Relaxed structures: MnAu5Cu

One point defect at a time was put into MnAu5Cu: Mn vacancy; Cu-on-Au antisite (11-fold site). The perfect cell has 28 atoms. Its lattice was held, and the atoms relaxed.

MnAu5Cu (P4/mmm), spin-polarized, relaxed in PBEsol:
{"group": "P4/mmm", "cell": {"a": 4.074, "c": 7.013}, "sites": [["Au", "1c", 0.5, 0.5, 0], ["Au", "4i", 0, 0.5, 0.2795], ["Cu", "1d", 0.5, 0.5, 0.5], ["Mn", "1a", 0, 0, 0]]}

A neutral Mn vacancy in MnAu5Cu (P4/mmm), 28-atom cell, spin-polarized, relaxed in PBEsol:
{"group": "I4/mmm", "cell": {"a": 8.149, "c": 14.025}, "sites": [["Au", "8h", 0.2487, 0.2487, 0], ["Au", "16n", 0, 0.2479, 0.1386], ["Au", "16n", 0, 0.2507, 0.3605], ["Cu", "8f", 0.25, 0.25, 0.25], ["Mn", "2b", 0, 0, 0.5], ["Mn", "4c", 0, 0.5, 0]]}

A neutral Cu-on-Au antisite (11-fold site) in MnAu5Cu (P4/mmm), 28-atom cell, spin-polarized, relaxed in PBEsol:
28
Lattice="0 8.1489 0 -8.1489 0 0 4.0744 4.0744 7.0127" pbc="T T T"
Au -6.184 2.037 0.039
Au -1.965 2.037 0.039
Mn -4.074 4.066 0.031
Au -6.107 6.112 0.003
Au -2.042 6.112 0.003
Mn -4.074 8.157 0.031
Cu 0 2.037 1.912
Au 0 6.112 1.947
Au -4.074 2.037 1.975
Au -6.182 4.056 1.962
Au -1.966 4.056 1.962
Au -4.074 6.112 1.97
Au -6.182 8.167 1.962
Au -1.966 8.167 1.962
Cu -1.977 2.037 3.476
Cu 1.977 2.037 3.476
Cu -2.02 6.112 3.503
Cu 2.02 6.112 3.503
Au -4.074 6.112 5.025
Au -4.074 10.186 5.017
Au -2.027 4.073 5.05
Au 2.027 4.073 5.05
Au 0 6.112 5.108
Au -2.027 8.15 5.05
Au 2.027 8.15 5.05
Au 0 10.186 5.06
Mn -4.074 4.076 6.992
Mn -4.074 8.148 6.992
